Relaxed structures from a DFT study of interstitial Cl in MoTe2 (P63/mmc)

They can include metastable forms and reference structures, such as a clean host or a free molecule. Learned potentials proposed many of the starting structures, and made any amorphous part.

A periodic cell (ClMo18Te36, charge -1), relaxed in r2SCAN+rVV10:
55
Lattice="10.6266 0 0 5.3133 9.2029 0 0 0 14.1809" pbc="T T T"
Te 1.865 1.082 1.949
Te 5.318 1.053 1.899
Te 8.771 1.076 1.949
Te 3.567 4.089 1.901
Te 7.069 4.086 1.897
Te 10.629 4.086 1.856
Te 8.851 7.168 1.856
Te 12.402 7.165 1.857
Te 5.314 7.063 1.95
Mo 10.627 2.05 3.669
Mo 3.579 2.071 3.74
Mo 7.047 2.076 3.739
Mo 5.319 5.069 3.742
Mo 8.855 5.113 3.656
Mo 12.393 5.111 3.657
Mo 7.087 8.183 3.668
Mo 10.621 8.183 3.657
Mo 14.157 8.175 3.671
Te 10.627 4.096 5.444
Te 8.858 7.16 5.442
Te 12.387 7.156 5.442
Te 1.771 1.026 5.465
Te 5.316 1.003 5.502
Te 8.859 1.026 5.463
Te 3.522 4.109 5.502
Te 7.114 4.109 5.504
Te 5.316 7.166 5.463
Te 3.553 2.048 8.732
Te 7.082 2.043 8.733
Te 10.624 2.037 8.711
Te 5.312 5.106 8.73
Te 8.826 5.094 8.671
Te 12.418 5.094 8.673
Te 7.08 8.177 8.712
Te 10.623 8.2 8.673
Te 14.168 8.177 8.709
Mo 10.62 4.134 10.432
Mo 8.892 7.127 10.435
Mo 12.36 7.132 10.434
Mo 1.782 1.027 10.502
Mo 5.319 1.02 10.518
Mo 8.853 1.02 10.506
Mo 3.547 4.092 10.518
Mo 7.083 4.089 10.518
Mo 5.312 7.153 10.505
Te 10.626 2.14 12.224
Te 7.168 8.127 12.225
Te 14.074 8.12 12.224
Te 3.537 2.038 12.316
Te 7.089 2.035 12.319
Te 5.31 5.117 12.32
Te 8.87 5.117 12.277
Te 12.373 5.114 12.274
Te 10.621 8.149 12.274
Cl -0.001 -0.001 14.177

A periodic cell (ClMo18Te36, charge +1), relaxed in r2SCAN+rVV10:
55
Lattice="10.6266 0 0 5.3133 9.2029 0 0 0 14.1809" pbc="T T T"
Te 8.856 1.028 1.893
Te 7.085 4.091 1.897
Te 10.635 4.088 1.895
Te 5.32 7.156 1.895
Te 8.858 7.167 1.894
Te 12.394 7.157 1.894
Te 1.718 0.99 1.978
Te 5.367 0.994 1.965
Te 3.545 4.156 1.978
Mo 3.541 2.043 3.699
Mo 7.103 2.047 3.713
Mo 10.595 2.051 3.716
Mo 5.329 5.129 3.718
Mo 8.861 5.113 3.676
Mo 12.378 5.129 3.716
Mo 7.076 8.146 3.718
Mo 10.632 8.156 3.713
Mo 14.166 8.176 3.681
Te 1.769 1.021 5.481
Te 5.315 1.022 5.482
Te 8.851 1.004 5.49
Te 3.543 4.093 5.484
Te 7.111 4.102 5.481
Te 10.612 4.1 5.487
Te 8.86 7.136 5.486
Te 5.296 7.165 5.493
Te 12.414 7.169 5.491
Te 3.544 2.043 8.749
Te 7.13 2.072 8.662
Te 10.58 2.058 8.662
Te 5.365 5.137 8.66
Te 12.348 5.145 8.656
Te 7.072 8.131 8.66
Te 10.634 8.123 8.657
Te 8.861 5.115 8.911
Te 14.164 8.176 8.902
Mo 1.53 0.881 10.46
Mo 5.567 0.87 10.46
Mo 3.538 4.39 10.455
Mo 8.854 1.187 10.559
Mo 6.942 4.006 10.559
Mo 10.787 3.995 10.554
Mo 5.454 7.071 10.558
Mo 12.251 7.071 10.556
Mo 8.855 7.346 10.552
Te 3.549 2.05 11.59
Te 8.861 5.115 12.223
Te 14.161 8.172 12.228
Te 7.075 2.028 12.408
Te 10.636 2.022 12.404
Te 5.297 5.109 12.409
Te 12.408 5.113 12.414
Te 7.069 8.195 12.404
Te 10.634 8.185 12.415
Cl 3.525 2.079 13.907

A periodic cell (ClMo18Te36, atomic moments summing to 0.9 μB), relaxed in r2SCAN+rVV10:
55
Lattice="10.6266 0 0 5.3133 9.2029 0 0 0 14.1809" pbc="T T T"
Te 8.857 1.027 1.89
Te 7.083 4.091 1.894
Te 10.635 4.089 1.892
Te 5.32 7.156 1.891
Te 8.858 7.165 1.89
Te 12.395 7.157 1.891
Te 1.722 0.992 1.968
Te 5.363 0.993 1.961
Te 3.544 4.156 1.976
Mo 3.539 2.042 3.697
Mo 7.103 2.045 3.709
Mo 10.598 2.05 3.712
Mo 5.329 5.13 3.715
Mo 8.859 5.112 3.674
Mo 12.377 5.132 3.715
Mo 7.076 8.149 3.712
Mo 10.634 8.153 3.711
Mo 14.166 8.176 3.679
Te 1.768 1.02 5.48
Te 5.315 1.02 5.481
Te 8.852 1.005 5.49
Te 3.542 4.094 5.484
Te 7.11 4.1 5.48
Te 10.61 4.098 5.488
Te 8.858 7.136 5.484
Te 5.298 7.167 5.493
Te 12.414 7.17 5.494
Te 7.133 2.08 8.664
Te 10.585 2.07 8.677
Te 5.377 5.137 8.658
Te 12.328 5.147 8.659
Te 7.082 8.12 8.668
Te 10.624 8.106 8.661
Te 3.547 2.046 8.757
Te 8.855 5.114 8.893
Te 14.164 8.174 8.91
Mo 1.532 0.87 10.466
Mo 5.587 0.859 10.464
Mo 3.544 4.423 10.458
Mo 8.847 1.185 10.559
Mo 6.962 4.02 10.562
Mo 10.747 4.024 10.559
Mo 5.456 7.063 10.559
Mo 12.247 7.07 10.559
Mo 8.855 7.3 10.558
Te 3.555 2.06 11.568
Te 8.854 5.112 12.245
Te 14.162 8.171 12.224
Te 7.079 2.038 12.411
Te 10.635 2.031 12.396
Te 5.309 5.11 12.417
Te 12.392 5.114 12.42
Te 7.077 8.185 12.405
Te 10.627 8.173 12.419
Cl 3.535 2.09 13.898

A periodic cell (ClMo18Te36, charge +1), relaxed in r2SCAN+rVV10:
55
Lattice="10.6266 0 0 5.3133 9.2029 0 0 0 14.1809" pbc="T T T"
Te 1.81 1.023 1.581
Te 5.259 1.009 1.585
Te 10.62 4.145 1.577
Te 7.072 4.156 1.574
Te 5.362 7.14 1.559
Te 12.326 7.14 1.565
Te 8.846 1.055 1.665
Te 3.538 4.098 1.804
Te 8.84 7.163 1.819
Mo 14.159 7.916 3.339
Mo 6.826 2.206 3.389
Mo 10.853 2.193 3.388
Mo 3.538 1.897 3.483
Mo 8.846 4.939 3.475
Mo 5.443 5.201 3.462
Mo 12.25 5.196 3.466
Mo 6.924 8.28 3.471
Mo 10.747 8.268 3.476
Te 8.841 1.037 4.546
Te 8.839 7.164 5.148
Te 3.539 4.108 5.152
Te 1.757 1.048 5.328
Te 5.314 1.037 5.333
Te 7.063 4.105 5.336
Te 10.628 4.09 5.331
Te 5.275 7.164 5.304
Te 12.413 7.163 5.299
Cl 8.864 0.533 6.828
Te 3.558 2.06 8.94
Te 5.337 5.127 8.929
Te 8.863 5.12 8.95
Te 12.397 5.129 8.927
Te 7.085 8.196 8.919
Te 10.646 8.188 8.925
Te 7.081 2.089 8.981
Te 10.659 2.091 8.988
Te 14.183 8.112 9.122
Mo 1.789 1.028 10.737
Mo 5.338 1.027 10.737
Mo 3.557 4.132 10.719
Mo 8.865 7.197 10.713
Mo 8.871 1.069 10.765
Mo 7.078 4.112 10.753
Mo 10.662 4.12 10.754
Mo 5.39 7.132 10.78
Mo 12.357 7.134 10.78
Te 3.561 2.071 12.5
Te 7.088 2.06 12.54
Te 10.652 2.062 12.535
Te 8.865 5.146 12.51
Te 7.128 8.199 12.54
Te 10.605 8.192 12.537
Te 14.183 8.181 12.53
Te 5.313 5.101 12.552
Te 12.422 5.105 12.552

A periodic cell (ClMo18Te36, charge +1), relaxed in r2SCAN+rVV10:
55
Lattice="10.6266 0 0 5.3133 9.2029 0 0 0 14.1809" pbc="T T T"
Te 1.803 0.982 1.572
Te 5.308 0.984 1.575
Te 8.889 0.991 1.642
Te 7.1 4.094 1.572
Te 10.657 4.101 1.586
Te 5.366 7.124 1.57
Te 12.387 7.113 1.581
Te 3.544 4.083 1.675
Te 8.862 7.131 1.691
Mo 7.003 2.076 3.348
Mo 3.542 1.962 3.396
Mo 10.76 2.088 3.364
Mo 8.872 5.016 3.418
Mo 5.377 5.13 3.399
Mo 12.354 5.126 3.435
Mo 14.191 8.005 3.359
Mo 7.036 8.192 3.429
Mo 10.69 8.174 3.416
Te 8.906 0.973 4.871
Te 1.798 1.011 5.238
Te 5.307 1.011 5.189
Te 3.567 4.068 5.165
Te 7.073 4.078 5.199
Te 10.651 4.059 5.248
Te 5.332 7.12 5.242
Te 8.871 7.13 5.174
Te 12.422 7.142 5.248
Cl 7.837 1.608 7.167
Te 3.543 2.024 8.836
Te 5.32 5.117 8.831
Te 8.864 5.098 8.829
Te 10.63 8.175 8.828
Te 10.652 2.008 8.882
Te 14.211 8.173 8.868
Te 12.416 5.109 8.965
Te 7.086 8.165 8.967
Te 7.088 2.05 9.439
Mo 5.135 0.903 10.738
Mo 1.798 1.122 10.694
Mo 3.669 4.014 10.671
Mo 10.548 4.031 10.675
Mo 7.091 4.32 10.745
Mo 5.23 7.081 10.693
Mo 8.97 7.086 10.66
Mo 12.41 7.281 10.676
Mo 9.05 0.905 10.788
Te 7.074 2.048 12.442
Te 12.419 5.107 12.365
Te 7.105 8.156 12.38
Te 8.908 5.128 12.539
Te 10.622 8.127 12.537
Te 3.531 2.05 12.552
Te 10.685 2.063 12.559
Te 5.285 5.118 12.555
Te 14.183 8.114 12.566

A periodic cell (ClMo38Te76, atomic moments summing to 0.9 μB), relaxed in r2SCAN+rVV10:
115
Lattice="-12.3977 -9.2029 0 -14.1688 6.1353 0 -7.0844 0 -14.1809" pbc="T T T"
Te -12.397 1.022 -12.459
Te -26.58 -5.11 -12.43
Te -23.024 -5.106 -12.438
Te -19.468 -5.122 -12.408
Te -21.25 -2.05 -12.44
Te -17.713 -2.056 -12.427
Te -14.168 -2.057 -12.433
Te -24.806 -2.039 -12.427
Te -10.621 -2.047 -12.442
Te -26.582 1.014 -12.408
Te -23.031 1.021 -12.441
Te -19.482 1.029 -12.442
Te -15.946 1.018 -12.443
Te -8.844 1.033 -12.436
Te -21.24 4.096 -12.429
Te -17.713 4.106 -12.414
Te -17.757 -8.209 -12.306
Te -15.94 -5.055 -12.309
Te -28.292 -2.073 -12.309
Mo -12.401 -1.013 -10.652
Mo -14.162 2.037 -10.652
Mo -10.631 2.036 -10.652
Mo -19.518 -7.151 -10.582
Mo -15.94 -7.155 -10.568
Mo -28.335 -4.13 -10.584
Mo -24.802 -4.091 -10.637
Mo -21.248 -4.093 -10.634
Mo -17.735 -4.066 -10.581
Mo -14.145 -4.061 -10.581
Mo -26.533 -1.015 -10.579
Mo -23.022 -1.028 -10.643
Mo -19.478 -1.018 -10.644
Mo -15.938 -1.026 -10.639
Mo -8.851 -1.015 -10.644
Mo -24.797 2.045 -10.637
Mo -21.259 2.047 -10.645
Mo -17.711 2.05 -10.64
Mo -19.487 5.075 -10.58
Te -23.029 -5.123 -8.859
Te -21.248 -2.041 -8.85
Te -10.629 -2.032 -8.861
Te -23.021 1.021 -8.851
Te -19.484 1.026 -8.855
Te -15.936 1.023 -8.855
Te -12.397 1.022 -8.853
Te -17.73 -8.193 -8.795
Te -19.501 -5.104 -8.803
Te -15.938 -5.087 -8.791
Te -12.375 -5.096 -8.805
Te -28.323 -2.062 -8.797
Te -24.764 -2.059 -8.821
Te -17.713 -2.012 -8.823
Te -14.16 -2.007 -8.823
Te -8.891 1.012 -8.823
Te -21.282 4.074 -8.825
Te -17.711 4.058 -8.796
Te -14.15 4.059 -8.829
Te -21.223 -4.234 -5.564
Te -10.734 -3.974 -5.56
Te -12.493 -7.12 -5.532
Te -24.823 -4.178 -5.533
Te -22.999 -1 -5.53
Te -19.395 -0.976 -5.495
Te -21.172 2.115 -5.501
Te -19.476 -7.211 -5.408
Te -15.975 -7.15 -5.41
Te -17.724 -4.098 -5.388
Te -14.192 -4.066 -5.379
Te -15.928 -1.012 -5.399
Te -12.438 -0.979 -5.409
Te -8.876 -1.02 -5.386
Te -5.298 -1.007 -5.4
Te -14.186 2.028 -5.4
Te -10.641 2.03 -5.377
Te -17.668 2.071 -5.411
Te -15.942 5.123 -5.384
Mo -8.936 -4.794 -3.789
Mo -21.038 -2.268 -3.792
Mo -24.99 -2.15 -3.804
Mo -12.344 -5.122 -3.665
Mo -23.022 -5.043 -3.663
Mo -14.174 -8.122 -3.629
Mo -19.529 -5.169 -3.628
Mo -15.959 -5.127 -3.603
Mo -17.706 -2.017 -3.624
Mo -14.168 -2.011 -3.59
Mo -10.703 -2.039 -3.622
Mo -7.065 -2.047 -3.624
Mo -15.942 1.026 -3.587
Mo -12.433 1.03 -3.587
Mo -8.844 1.021 -3.597
Mo -5.311 1.018 -3.588
Mo -19.453 1.055 -3.65
Mo -17.712 4.095 -3.598
Mo -14.132 4.075 -3.624
Te -22.972 -0.979 -2.667
Te -12.357 -7.16 -1.863
Te -7.096 -4.095 -1.862
Te -24.787 -4.038 -1.856
Te -19.504 -1.019 -1.869
Te -15.936 -7.156 -1.793
Te -21.245 -4.098 -1.824
Te -17.742 -4.09 -1.839
Te -14.141 -4.107 -1.85
Te -10.635 -4.067 -1.825
Te -15.957 -1.028 -1.79
Te -12.412 -1.002 -1.779
Te -8.874 -1.042 -1.833
Te -5.318 -1.03 -1.795
Te -7.086 2.029 -1.789
Te -17.722 2.05 -1.8
Te -14.181 2.065 -1.787
Te -10.632 2.094 -1.842
Te -15.918 5.14 -1.841
Cl -23.039 -1.015 -0.349

A periodic cell (ClMo38Te76, charge -1), relaxed in r2SCAN+rVV10:
115
Lattice="-12.3977 -9.2029 0 -14.1688 6.1353 0 -7.0844 0 -14.1809" pbc="T T T"
Te -26.568 -5.098 -12.376
Te -23.027 -5.111 -12.359
Te -19.476 -5.128 -12.377
Te -15.921 -5.114 -12.37
Te -28.332 -2.026 -12.36
Te -24.79 -2.036 -12.389
Te -21.247 -2.044 -12.38
Te -17.705 -2.048 -12.402
Te -14.15 -2.029 -12.4
Te -10.596 -2.023 -12.376
Te -26.551 1.037 -12.378
Te -23.007 1.029 -12.365
Te -19.49 1.029 -12.37
Te -15.946 1.042 -12.397
Te -12.385 1.048 -12.369
Te -17.725 4.114 -12.372
Te -17.62 -8.125 -12.261
Te -8.932 1.082 -12.26
Te -21.244 4.001 -12.259
Mo -28.337 -4.081 -10.575
Mo -24.791 -4.068 -10.579
Mo -21.243 -4.086 -10.579
Mo -17.701 -4.083 -10.589
Mo -14.162 -4.063 -10.589
Mo -26.548 -1.016 -10.58
Mo -23.028 -1.019 -10.583
Mo -19.461 -1.021 -10.592
Mo -15.934 -1.013 -10.609
Mo -12.389 -1.008 -10.588
Mo -14.175 2.046 -10.589
Mo -24.784 2.061 -10.579
Mo -17.712 2.054 -10.585
Mo -19.473 -7.133 -10.539
Mo -15.868 -7.109 -10.503
Mo -8.861 -1.02 -10.539
Mo -21.247 1.975 -10.502
Mo -10.685 2.092 -10.499
Mo -19.463 5.114 -10.535
Te -17.684 -8.157 -8.75
Te -23.027 -5.058 -8.752
Te -19.469 -5.084 -8.773
Te -15.921 -5.053 -8.759
Te -12.394 -5.094 -8.796
Te -28.288 -2.047 -8.754
Te -24.786 -2.034 -8.782
Te -21.239 -2.033 -8.8
Te -17.693 -2.038 -8.803
Te -14.166 -2.02 -8.803
Te -10.638 -2.038 -8.772
Te -23.05 1 -8.753
Te -19.441 0.993 -8.759
Te -15.942 1.022 -8.804
Te -12.439 1.018 -8.758
Te -8.865 1.043 -8.751
Te -21.248 4.074 -8.751
Te -17.691 4.085 -8.766
Te -14.165 4.093 -8.795
Te -19.486 -7.161 -5.386
Te -15.96 -7.153 -5.415
Te -12.403 -7.142 -5.431
Te -24.786 -4.111 -5.43
Te -21.212 -4.085 -5.424
Te -17.709 -4.09 -5.379
Te -14.209 -4.061 -5.423
Te -10.601 -4.068 -5.428
Te -23.013 -1.03 -5.409
Te -19.485 -1.047 -5.379
Te -15.959 -1.029 -5.379
Te -12.412 -1.034 -5.381
Te -8.864 -1.034 -5.399
Te -5.363 -1.021 -5.428
Te -21.257 2.026 -5.386
Te -17.729 1.986 -5.422
Te -14.182 2.017 -5.408
Te -10.624 1.99 -5.43
Te -15.966 5.09 -5.431
Mo -22.966 -5.16 -3.682
Mo -12.405 -5.043 -3.68
Mo -17.783 4.041 -3.679
Mo -14.188 -8.182 -3.646
Mo -19.476 -5.114 -3.593
Mo -15.94 -5.122 -3.597
Mo -8.867 -5.129 -3.603
Mo -21.262 -2.06 -3.594
Mo -17.717 -2.055 -3.573
Mo -7.103 -2.052 -3.602
Mo -24.79 -2.048 -3.643
Mo -14.19 -2.047 -3.59
Mo -10.623 -2.049 -3.599
Mo -19.489 0.996 -3.593
Mo -15.95 1.016 -3.593
Mo -12.408 1.018 -3.603
Mo -8.86 1 -3.603
Mo -5.314 1.013 -3.607
Mo -14.178 4.065 -3.642
Te -12.407 -7.069 -1.922
Te -24.719 -4.15 -1.922
Te -16.031 5.057 -1.92
Te -15.926 -7.181 -1.809
Te -21.266 -4.116 -1.813
Te -17.705 -4.11 -1.785
Te -14.162 -4.096 -1.811
Te -10.644 -4.097 -1.817
Te -7.1 -4.105 -1.803
Te -23.055 -1.045 -1.805
Te -19.501 -1.038 -1.782
Te -15.946 -1.019 -1.78
Te -12.405 -1.024 -1.802
Te -8.861 -1.032 -1.792
Te -5.319 -1.041 -1.821
Te -17.73 2.046 -1.811
Te -10.624 2.043 -1.822
Te -7.083 2.03 -1.805
Te -14.175 2.06 -1.805
Cl 0 0 0

A periodic cell (ClMo38Te76, charge +1), relaxed in r2SCAN+rVV10:
115
Lattice="-12.3977 -9.2029 0 -14.1688 6.1353 0 -7.0844 0 -14.1809" pbc="T T T"
Te -26.58 -5.111 -12.422
Te -23.025 -5.107 -12.43
Te -19.468 -5.122 -12.401
Te -21.25 -2.051 -12.434
Te -17.712 -2.058 -12.423
Te -14.165 -2.057 -12.423
Te -24.805 -2.039 -12.416
Te -10.62 -2.046 -12.433
Te -26.58 1.015 -12.398
Te -23.03 1.022 -12.435
Te -19.481 1.028 -12.437
Te -15.945 1.018 -12.437
Te -12.398 1.022 -12.448
Te -8.847 1.033 -12.425
Te -21.242 4.095 -12.42
Te -17.712 4.106 -12.406
Te -17.762 -8.211 -12.293
Te -15.938 -5.054 -12.297
Te -28.291 -2.072 -12.297
Mo -15.942 -7.154 -10.559
Mo -19.523 -7.149 -10.572
Mo -28.335 -4.13 -10.575
Mo -24.802 -4.092 -10.628
Mo -21.249 -4.091 -10.628
Mo -17.735 -4.066 -10.574
Mo -14.144 -4.061 -10.571
Mo -26.534 -1.014 -10.569
Mo -23.02 -1.026 -10.636
Mo -19.478 -1.018 -10.639
Mo -15.938 -1.025 -10.633
Mo -12.4 -1.014 -10.643
Mo -8.853 -1.014 -10.634
Mo -24.795 2.045 -10.629
Mo -21.259 2.045 -10.638
Mo -17.71 2.05 -10.634
Mo -14.163 2.038 -10.643
Mo -10.633 2.037 -10.642
Mo -19.487 5.074 -10.571
Te -23.027 -5.122 -8.851
Te -10.628 -2.033 -8.85
Te -19.483 1.025 -8.851
Te -17.733 -8.192 -8.787
Te -19.503 -5.101 -8.794
Te -15.939 -5.088 -8.782
Te -12.374 -5.095 -8.796
Te -28.326 -2.063 -8.79
Te -24.764 -2.059 -8.816
Te -21.248 -2.04 -8.844
Te -17.711 -2.013 -8.82
Te -14.16 -2.008 -8.815
Te -23.021 1.02 -8.843
Te -15.938 1.023 -8.846
Te -12.398 1.021 -8.843
Te -8.893 1.012 -8.813
Te -21.282 4.074 -8.819
Te -17.71 4.055 -8.788
Te -14.152 4.059 -8.82
Te -12.506 -7.128 -5.539
Te -24.837 -4.187 -5.538
Te -21.23 -4.185 -5.537
Te -10.702 -3.995 -5.54
Te -23.028 -1.014 -5.53
Te -19.384 -0.994 -5.536
Te -21.185 2.132 -5.54
Te -19.481 -7.183 -5.41
Te -15.979 -7.147 -5.413
Te -17.714 -4.086 -5.39
Te -14.179 -4.071 -5.386
Te -15.914 -1.013 -5.411
Te -12.42 -0.987 -5.411
Te -8.862 -1.009 -5.389
Te -5.298 -0.993 -5.413
Te -17.705 2.049 -5.382
Te -14.189 2.022 -5.411
Te -10.64 2.041 -5.383
Te -15.951 5.114 -5.391
Mo -8.86 -4.845 -3.8
Mo -25.022 -2.167 -3.798
Mo -21.037 -2.169 -3.795
Mo -12.337 -5.14 -3.667
Mo -23.034 -5.036 -3.662
Mo -19.551 0.991 -3.662
Mo -14.183 -8.13 -3.632
Mo -19.524 -5.137 -3.629
Mo -15.949 -5.125 -3.606
Mo -7.045 -2.053 -3.629
Mo -17.705 -1.995 -3.627
Mo -14.162 -2.017 -3.594
Mo -10.676 -2.048 -3.626
Mo -15.933 1.006 -3.592
Mo -12.429 1.031 -3.592
Mo -8.846 1.035 -3.6
Mo -5.321 1.027 -3.592
Mo -17.732 4.109 -3.603
Mo -14.143 4.064 -3.627
Te -23.03 -1.011 -2.633
Te -12.386 -7.168 -1.854
Te -15.944 -7.152 -1.796
Te -24.81 -4.057 -1.848
Te -21.255 -4.06 -1.847
Te -17.732 -4.076 -1.843
Te -14.13 -4.109 -1.848
Te -10.607 -4.091 -1.85
Te -7.116 -4.092 -1.849
Te -19.507 -1.035 -1.848
Te -15.944 -1.028 -1.787
Te -12.395 -1.008 -1.786
Te -8.86 -1.035 -1.84
Te -5.319 -1.019 -1.792
Te -17.76 2.026 -1.845
Te -14.186 2.056 -1.786
Te -10.635 2.104 -1.842
Te -7.092 2.054 -1.792
Te -15.93 5.129 -1.842
Cl -23.042 -1.011 -0.328

A periodic cell (ClMo38Te76, charge +1), relaxed in r2SCAN+rVV10:
115
Lattice="-12.3977 -9.2029 0 -14.1688 6.1353 0 -7.0844 0 -14.1809" pbc="T T T"
Te -26.646 -5.205 -12.634
Te -22.959 -5.202 -12.63
Te -28.445 -2.068 -12.615
Te -21.16 -2.068 -12.614
Te -24.801 -2.035 -12.602
Te -26.608 1.115 -12.611
Te -23.001 1.114 -12.609
Te -17.751 -8.186 -12.499
Te -19.482 -5.127 -12.471
Te -15.952 -5.113 -12.471
Te -17.69 -2.057 -12.494
Te -14.192 -2.029 -12.493
Te -10.633 -2.048 -12.468
Te -19.487 1.01 -12.47
Te -15.971 0.979 -12.504
Te -12.407 0.993 -12.491
Te -8.845 0.981 -12.502
Te -21.249 4.105 -12.497
Te -17.732 4.075 -12.475
Mo -24.804 -4.335 -10.904
Mo -26.791 -0.905 -10.864
Mo -22.813 -0.903 -10.86
Mo -28.285 -4.066 -10.757
Mo -19.505 -7.185 -10.686
Mo -15.961 -7.207 -10.711
Mo -21.322 -4.064 -10.749
Mo -17.715 -4.078 -10.684
Mo -14.147 -4.071 -10.704
Mo -19.477 -1.076 -10.704
Mo -15.949 -1.033 -10.672
Mo -12.428 -1.039 -10.688
Mo -8.842 -1.037 -10.682
Mo -24.804 1.965 -10.737
Mo -17.701 2.017 -10.69
Mo -14.214 2.037 -10.728
Mo -10.598 2.036 -10.728
Mo -21.291 2.069 -10.707
Mo -19.501 5.122 -10.686
Te -24.802 -2.048 -9.684
Te -23.069 -5.125 -8.96
Te -14.144 4.08 -8.959
Te -17.725 -8.179 -8.88
Te -19.539 -5.101 -8.932
Te -15.938 -5.132 -8.919
Te -12.412 -5.141 -8.919
Te -17.718 -2.055 -8.868
Te -14.176 -2.056 -8.871
Te -10.637 -2.097 -8.926
Te -28.335 -2.045 -8.932
Te -21.275 -2.044 -8.925
Te -23.024 1 -8.92
Te -19.501 1.008 -8.92
Te -15.939 1.018 -8.878
Te -12.407 1.031 -8.932
Te -8.878 1.006 -8.885
Te -21.248 4.082 -8.875
Te -17.674 4.104 -8.937
Cl -24.795 -2.452 -7.396
Te -5.295 -1.02 -5.352
Te -19.478 -7.15 -5.335
Te -15.91 -7.161 -5.324
Te -21.263 -4.083 -5.297
Te -17.7 -4.094 -5.336
Te -14.144 -4.088 -5.322
Te -10.618 -4.098 -5.309
Te -19.489 -1.029 -5.32
Te -15.93 -1.018 -5.343
Te -12.381 -1.008 -5.329
Te -8.848 -1.022 -5.345
Te -21.254 2.042 -5.33
Te -17.702 2.052 -5.331
Te -14.164 2.063 -5.31
Te -10.612 2.061 -5.314
Te -15.906 5.122 -5.304
Te -12.404 -7.126 -5.225
Te -22.998 -0.992 -5.227
Te -24.784 -4.163 -5.114
Mo -7.066 -2.037 -3.55
Mo -5.303 1.021 -3.55
Mo -14.172 -8.183 -3.485
Mo -19.47 -5.105 -3.53
Mo -15.926 -5.108 -3.534
Mo -12.39 -5.079 -3.481
Mo -8.84 -5.075 -3.487
Mo -21.23 -2.046 -3.482
Mo -17.696 -2.043 -3.542
Mo -14.162 -2.035 -3.54
Mo -10.61 -2.043 -3.535
Mo -19.477 1.029 -3.536
Mo -15.928 1.017 -3.534
Mo -12.384 1.037 -3.523
Mo -8.851 1.014 -3.538
Mo -17.701 4.108 -3.537
Mo -22.963 -5.152 -3.444
Mo -24.787 -2.024 -3.445
Mo -14.211 4.057 -3.446
Te -7.07 2.034 -1.755
Te -17.703 2.055 -1.754
Te -15.958 -7.152 -1.734
Te -12.411 -7.135 -1.68
Te -24.784 -4.114 -1.673
Te -21.204 -4.091 -1.688
Te -17.693 -4.087 -1.744
Te -14.177 -4.064 -1.726
Te -10.613 -4.057 -1.697
Te -7.054 -4.058 -1.729
Te -22.997 -0.992 -1.687
Te -19.446 -1.008 -1.73
Te -15.932 -1.023 -1.744
Te -12.382 -1.02 -1.748
Te -8.833 -1.026 -1.747
Te -5.309 -1.015 -1.747
Te -14.166 2.003 -1.702
Te -10.602 1.999 -1.695
Te -15.972 5.113 -1.683

A periodic cell (ClMo18Te36, charge +1), relaxed in r2SCAN+rVV10:
55
Lattice="10.6266 0 0 5.3133 9.2029 0 0 0 14.1809" pbc="T T T"
Te 5.327 0.971 1.534
Te 3.538 4.081 1.543
Te 7.118 4.082 1.536
Te 1.781 0.998 1.578
Te 8.869 0.997 1.58
Te 10.637 4.065 1.596
Te 5.324 7.138 1.579
Te 8.868 7.131 1.595
Te 12.401 7.128 1.597
Mo 3.586 2.032 3.277
Mo 7.054 2.039 3.277
Mo 10.633 2.013 3.347
Mo 5.325 5.047 3.283
Mo 7.092 8.149 3.347
Mo 14.169 8.146 3.347
Mo 8.861 5.079 3.355
Mo 12.402 5.074 3.356
Mo 10.628 8.151 3.354
Te 1.866 1.04 5.083
Te 5.324 1.015 5.127
Te 8.781 1.038 5.083
Te 3.572 4.05 5.125
Te 7.076 4.052 5.127
Te 5.321 7.045 5.092
Te 10.636 4.049 5.166
Te 8.86 7.132 5.162
Te 12.408 7.129 5.16
Cl 5.318 9.202 7.091
Te 3.51 2.033 9.026
Te 7.064 2.033 9.028
Te 5.285 5.11 9.029
Te 10.598 2.122 9.109
Te 8.845 5.112 9.061
Te 12.347 5.11 9.066
Te 7.137 8.121 9.11
Te 10.593 8.149 9.069
Te 14.057 8.124 9.099
Mo 1.756 1.017 10.846
Mo 5.29 1.017 10.836
Mo 8.827 1.009 10.845
Mo 3.516 4.084 10.835
Mo 7.064 4.085 10.836
Mo 5.283 7.153 10.842
Mo 10.592 4.123 10.913
Mo 8.861 7.118 10.916
Mo 12.342 7.132 10.91
Te 3.52 2.036 12.597
Te 7.053 2.032 12.596
Te 10.596 2.025 12.611
Te 5.282 5.099 12.592
Te 12.384 5.085 12.649
Te 7.048 8.165 12.613
Te 14.138 8.165 12.617
Te 8.8 5.08 12.661
Te 10.594 8.191 12.651

A periodic cell (ClMo18Te36, charge +1), relaxed in HSE06:
55
Lattice="10.6266 0 0 5.3133 9.2029 0 0 0 14.1809" pbc="T T T"
Te 8.855 1.028 1.921
Te 7.086 4.092 1.927
Te 10.634 4.088 1.924
Te 5.32 7.155 1.923
Te 8.858 7.165 1.923
Te 12.393 7.156 1.922
Te 1.722 0.993 1.996
Te 5.36 0.997 1.986
Te 3.545 4.149 1.996
Mo 3.538 2.042 3.703
Mo 7.1 2.046 3.714
Mo 10.596 2.049 3.717
Mo 5.326 5.127 3.718
Mo 8.86 5.113 3.682
Mo 12.379 5.128 3.717
Mo 7.075 8.148 3.719
Mo 10.632 8.157 3.714
Mo 14.165 8.175 3.686
Te 1.767 1.02 5.463
Te 5.316 1.022 5.464
Te 8.851 1.006 5.473
Te 3.543 4.095 5.466
Te 7.109 4.102 5.465
Te 10.612 4.1 5.471
Te 8.86 7.138 5.47
Te 5.298 7.164 5.477
Te 12.412 7.168 5.476
Te 7.133 2.072 8.674
Te 10.578 2.059 8.673
Te 5.367 5.141 8.67
Te 12.344 5.146 8.664
Te 7.073 8.129 8.671
Te 10.633 8.12 8.667
Te 3.544 2.043 8.763
Te 8.861 5.116 8.938
Te 14.161 8.173 8.927
Mo 3.54 4.384 10.448
Mo 1.538 0.886 10.458
Mo 5.561 0.875 10.457
Mo 8.856 1.193 10.554
Mo 6.934 4.002 10.557
Mo 10.796 3.992 10.552
Mo 5.462 7.07 10.552
Mo 12.242 7.066 10.551
Mo 8.856 7.356 10.551
Te 3.549 2.052 11.617
Te 8.862 5.115 12.188
Te 14.16 8.17 12.192
Te 7.074 2.025 12.38
Te 10.64 2.019 12.377
Te 5.293 5.109 12.379
Te 12.413 5.111 12.385
Te 7.069 8.199 12.377
Te 10.636 8.19 12.386
Cl 3.53 2.079 13.926
